Relaxed structures: Ti2NbMn3

In Ti2NbMn3, a fraction x of the Ti atoms was replaced by Hf. Every composition used one cell of 12 atoms with 4 of these sites, and the atoms and the lattice relaxed.

Ti2NbMn3 (P4/mmm), relaxed in BEEF-vdW (VASP):
{"group": "P4/mmm", "cell": {"a": 3.015, "c": 8.996}, "sites": [["Mn", "1d", 0.5, 0.5, 0.5], ["Mn", "2h", 0.5, 0.5, 0.1693], ["Nb", "1a", 0, 0, 0], ["Ti", "2g", 0, 0, 0.3368]]}

HfTiNbMn3 (I4/mmm), spin-polarized, relaxed in PBEsol (GPAW):
{"group": "I4/mmm", "cell": {"a": 4.292, "c": 18.215}, "sites": [["Hf", "4e", 0, 0, 0.1675], ["Mn", "4d", 0, 0.5, 0.25], ["Mn", "8g", 0, 0.5, 0.0811], ["Nb", "2a", 0, 0, 0], ["Nb", "2b", 0, 0, 0.5], ["Ti", "4e", 0, 0, 0.3335]]}

HfTiNbMn3 (I4/mmm), spin-polarized, relaxed in BEEF-vdW (VASP) (doubtful):
{"group": "I4/mmm", "cell": {"a": 4.346, "c": 18.464}, "sites": [["Hf", "4e", 0, 0, 0.1673], ["Mn", "4d", 0, 0.5, 0.25], ["Mn", "8g", 0, 0.5, 0.0812], ["Nb", "2a", 0, 0, 0], ["Nb", "2b", 0, 0, 0.5], ["Ti", "4e", 0, 0, 0.334]]}

Hf2NbMn3 (P4/mmm), spin-polarized, relaxed in r2SCAN (VASP):
{"group": "P4/mmm", "cell": {"a": 3.124, "c": 9.564}, "sites": [["Hf", "2g", 0, 0, 0.3184], ["Mn", "1d", 0.5, 0.5, 0.5], ["Mn", "2h", 0.5, 0.5, 0.1563], ["Nb", "1a", 0, 0, 0]]}

Hf2NbMn3 (P4/mmm), spin-polarized, relaxed in PBEsol (GPAW):
{"group": "P4/mmm", "cell": {"a": 3.088, "c": 9.3}, "sites": [["Hf", "2g", 0, 0, 0.3316], ["Mn", "1d", 0.5, 0.5, 0.5], ["Mn", "2h", 0.5, 0.5, 0.1565], ["Nb", "1a", 0, 0, 0]]}

Hf2NbMn3 (P4/mmm), spin-polarized, relaxed in BEEF-vdW (VASP) (doubtful):
{"group": "P4/mmm", "cell": {"a": 3.126, "c": 9.419}, "sites": [["Hf", "2g", 0, 0, 0.3314], ["Mn", "1d", 0.5, 0.5, 0.5], ["Mn", "2h", 0.5, 0.5, 0.1569], ["Nb", "1a", 0, 0, 0]]}
